Relaxed structures: In2PAs

Shear strain was applied to In2PAs between [110] and [001]. The strain is the decrease of the right angle between them, in hundredths of a radian. Indices refer to the conventional cell of the ordered crystal (P-4m2). On the cubic axes of the simpler crystal in which P and As aren't told apart, [001] is of the type <100> and [110] is of the type <100>. Only the atoms relaxed in the strained cells.

In2PAs (P-4m2), +1.2% shear strain between [110] and [001], relaxed in PBEsol (GPAW):
{"group": "C2", "cell": {"a": 5.973, "b": 5.973, "c": 5.97, "beta": 90.69}, "sites": [["As", "2a", 0, 0.5015, 0], ["In", "4c", 0.2495, 0.249, 0.2583], ["P", "2b", 0, 0.0005, 0.5]]}

In2PAs (P-4m2), +2.4% shear strain between [110] and [001], relaxed in PBEsol (GPAW):
{"group": "C2", "cell": {"a": 5.973, "b": 5.973, "c": 5.97, "beta": 91.38}, "sites": [["As", "2a", 0, 0.503, 0], ["In", "4c", 0.249, 0.2479, 0.2582], ["P", "2b", 0, 0.0011, 0.5]]}

In2PAs (P-4m2), +3.6% shear strain between [110] and [001], relaxed in PBEsol (GPAW):
{"group": "C2", "cell": {"a": 5.974, "b": 5.973, "c": 5.97, "beta": 92.06}, "sites": [["As", "2a", 0, 0.5045, 0], ["In", "4c", 0.2485, 0.2469, 0.2583], ["P", "2b", 0, 0.0017, 0.5]]}
